Relaxed structures: TaNb2Mo8

Biaxial strain was applied to TaNb2Mo8 in the (001) plane. Positive strain is tensile. Indices refer to the conventional cell of the ordered crystal (C2/m). The atoms and the rest of the lattice relaxed, so that the only stress is the imposed one.

TaNb2Mo8 (C2/m), -1% biaxial strain in the (001) plane, relaxed in r2SCAN:
{"group": "C2/m", "cell": {"a": 13.029, "b": 4.456, "c": 7.01, "beta": 119.72}, "sites": [["Mo", "4i", 0.0438, 0.5, 0.7293], ["Mo", "4i", 0.0881, 0, 0.4567], ["Mo", "4i", 0.1365, 0.5, 0.1799], ["Mo", "4i", 0.183, 0, 0.9062], ["Nb", "4i", 0.2281, 0.5, 0.6374], ["Ta", "2a", 0, 0, 0]]}

TaNb2Mo8 (C2/m), -1% biaxial strain in the (001) plane, relaxed in PBEsol:
{"group": "C2/m", "cell": {"a": 12.929, "b": 4.427, "c": 6.956, "beta": 119.71}, "sites": [["Mo", "4i", 0.0441, 0.5, 0.7291], ["Mo", "4i", 0.0883, 0, 0.4567], ["Mo", "4i", 0.1366, 0.5, 0.1803], ["Mo", "4i", 0.183, 0, 0.9066], ["Nb", "4i", 0.2278, 0.5, 0.6372], ["Ta", "2a", 0, 0, 0]]}

TaNb2Mo8 (C2/m), -1% biaxial strain in the (001) plane, relaxed in HSE06:
{"group": "C2/m", "cell": {"a": 12.98, "b": 4.431, "c": 6.988, "beta": 119.79}, "sites": [["Mo", "4i", 0.0435, 0.5, 0.7293], ["Mo", "4i", 0.0878, 0, 0.4571], ["Mo", "4i", 0.1366, 0.5, 0.1797], ["Mo", "4i", 0.1833, 0, 0.9055], ["Nb", "4i", 0.2284, 0.5, 0.6374], ["Ta", "2a", 0, 0, 0]]}

TaNb2Mo8 (C2/m), +1% biaxial strain in the (001) plane, relaxed in r2SCAN:
{"group": "C2/m", "cell": {"a": 13.293, "b": 4.546, "c": 6.92, "beta": 120.6}, "sites": [["Mo", "4i", 0.0436, 0.5, 0.7286], ["Mo", "4i", 0.088, 0, 0.4572], ["Mo", "4i", 0.1363, 0.5, 0.1793], ["Mo", "4i", 0.183, 0, 0.9061], ["Nb", "4i", 0.2284, 0.5, 0.6379], ["Ta", "2a", 0, 0, 0]]}

TaNb2Mo8 (C2/m), +1% biaxial strain in the (001) plane, relaxed in PBEsol:
{"group": "C2/m", "cell": {"a": 13.19, "b": 4.516, "c": 6.868, "beta": 120.54}, "sites": [["Mo", "4i", 0.0439, 0.5, 0.7283], ["Mo", "4i", 0.0883, 0, 0.4571], ["Mo", "4i", 0.1364, 0.5, 0.1798], ["Mo", "4i", 0.183, 0, 0.9066], ["Nb", "4i", 0.228, 0.5, 0.6377], ["Ta", "2a", 0, 0, 0]]}

TaNb2Mo8 (C2/m), +1% biaxial strain in the (001) plane, relaxed in HSE06:
{"group": "C2/m", "cell": {"a": 13.243, "b": 4.521, "c": 6.898, "beta": 120.66}, "sites": [["Mo", "4i", 0.0432, 0.5, 0.7286], ["Mo", "4i", 0.0877, 0, 0.4576], ["Mo", "4i", 0.1365, 0.5, 0.1791], ["Mo", "4i", 0.1834, 0, 0.9055], ["Nb", "4i", 0.2288, 0.5, 0.6379], ["Ta", "2a", 0, 0, 0]]}

TaNb2Mo8 (C2/m), +2% biaxial strain in the (001) plane, relaxed in r2SCAN:
{"group": "C2/m", "cell": {"a": 13.391, "b": 4.591, "c": 6.888, "beta": 120.79}, "sites": [["Mo", "4i", 0.0435, 0.5, 0.3588], ["Mo", "4i", 0.088, 0, 0.7186], ["Mo", "4i", 0.1363, 0.5, 0.0935], ["Mo", "4i", 0.1831, 0, 0.46], ["Nb", "4i", 0.2285, 0.5, 0.819], ["Ta", "2a", 0, 0, 0]]}

TaNb2Mo8 (C2/m), +2% biaxial strain in the (001) plane, relaxed in PBEsol:
{"group": "C2/m", "cell": {"a": 13.297, "b": 4.561, "c": 6.836, "beta": 120.82}, "sites": [["Mo", "4i", 0.0438, 0.5, 0.3596], ["Mo", "4i", 0.0883, 0, 0.7193], ["Mo", "4i", 0.1364, 0.5, 0.0932], ["Mo", "4i", 0.183, 0, 0.4593], ["Nb", "4i", 0.2282, 0.5, 0.8185], ["Ta", "2a", 0, 0, 0]]}

TaNb2Mo8 (C2/m), +2% biaxial strain in the (001) plane, relaxed in HSE06:
{"group": "C2/m", "cell": {"a": 13.334, "b": 4.566, "c": 6.865, "beta": 120.8}, "sites": [["Mo", "4i", 0.0431, 0.5, 0.358], ["Mo", "4i", 0.0876, 0, 0.7175], ["Mo", "4i", 0.1365, 0.5, 0.0942], ["Mo", "4i", 0.1835, 0, 0.4615], ["Nb", "4i", 0.2289, 0.5, 0.8197], ["Ta", "2a", 0, 0, 0]]}

TaNb2Mo8 (C2/m), +2% biaxial strain in the (001) plane, other dimensions held, relaxed in r2SCAN:
{"group": "C2/m", "cell": {"a": 13.424, "b": 4.591, "c": 6.995, "beta": 120.65}, "sites": [["Mo", "4i", 0.0435, 0.5, 0.7288], ["Mo", "4i", 0.0878, 0, 0.4572], ["Mo", "4i", 0.1363, 0.5, 0.1789], ["Mo", "4i", 0.1831, 0, 0.9058], ["Nb", "4i", 0.2285, 0.5, 0.638], ["Ta", "2a", 0, 0, 0]]}

TaNb2Mo8 (C2/m), +2% biaxial strain in the (001) plane, other dimensions held, relaxed in PBEsol:
{"group": "C2/m", "cell": {"a": 13.321, "b": 4.561, "c": 6.943, "beta": 120.62}, "sites": [["Mo", "4i", 0.0438, 0.5, 0.7285], ["Mo", "4i", 0.0881, 0, 0.4572], ["Mo", "4i", 0.1364, 0.5, 0.1794], ["Mo", "4i", 0.183, 0, 0.9064], ["Nb", "4i", 0.2282, 0.5, 0.6378], ["Ta", "2a", 0, 0, 0]]}

TaNb2Mo8 (C2/m), +2% biaxial strain in the (001) plane, other dimensions held, relaxed in HSE06:
{"group": "C2/m", "cell": {"a": 13.374, "b": 4.566, "c": 6.974, "beta": 120.72}, "sites": [["Mo", "4i", 0.043, 0.5, 0.7287], ["Mo", "4i", 0.0874, 0, 0.4577], ["Mo", "4i", 0.1365, 0.5, 0.1787], ["Mo", "4i", 0.1835, 0, 0.9051], ["Nb", "4i", 0.2289, 0.5, 0.6381], ["Ta", "2a", 0, 0, 0]]}
